Relaxed structures: NaHF2

Hydrostatic pressure was applied to NaHF2. The atoms and the lattice relaxed at each pressure.

NaHF2 (R-3m), relaxed in PBEsol (VASP):
{"group": "R-3m", "cell": {"a": 3.464, "c": 13.765}, "sites": [["F", "6c", 0, 0, 0.4169], ["H", "3b", 0, 0, 0.5], ["Na", "3a", 0, 0, 0]]}

NaHF2 (R-3m), relaxed in LDA (GPAW):
{"group": "R-3m", "cell": {"a": 3.349, "c": 13.598}, "sites": [["F", "6c", 0, 0, 0.4163], ["H", "3b", 0, 0, 0.5], ["Na", "3a", 0, 0, 0]]}

NaHF2 (R-3m), at 2 GPa, relaxed in PBEsol (VASP):
{"group": "R-3m", "cell": {"a": 3.371, "c": 13.743}, "sites": [["F", "6c", 0, 0, 0.4171], ["H", "3b", 0, 0, 0.5], ["Na", "3a", 0, 0, 0]]}

NaHF2 (R-3m), at 2 GPa, relaxed in LDA (GPAW):
{"group": "R-3m", "cell": {"a": 3.274, "c": 13.605}, "sites": [["F", "6c", 0, 0, 0.4166], ["H", "3b", 0, 0, 0.5], ["Na", "3a", 0, 0, 0]]}

NaHF2 (R-3m), at 4 GPa, relaxed in PBEsol (VASP):
{"group": "R-3m", "cell": {"a": 3.295, "c": 13.749}, "sites": [["F", "6c", 0, 0, 0.4174], ["H", "3b", 0, 0, 0.5], ["Na", "3a", 0, 0, 0]]}

NaHF2 (R-3m), at 4 GPa, relaxed in LDA (GPAW):
{"group": "R-3m", "cell": {"a": 3.208, "c": 13.632}, "sites": [["F", "6c", 0, 0, 0.4171], ["H", "3b", 0, 0, 0.5], ["Na", "3a", 0, 0, 0]]}

NaHF2 (R-3m), at 6 GPa, relaxed in PBEsol (VASP):
{"group": "R-3m", "cell": {"a": 3.23, "c": 13.769}, "sites": [["F", "6c", 0, 0, 0.4178], ["H", "3b", 0, 0, 0.5], ["Na", "3a", 0, 0, 0]]}

NaHF2 (R-3m), at 6 GPa, relaxed in LDA (GPAW):
{"group": "R-3m", "cell": {"a": 3.149, "c": 13.675}, "sites": [["F", "6c", 0, 0, 0.4176], ["H", "3b", 0, 0, 0.5], ["Na", "3a", 0, 0, 0]]}
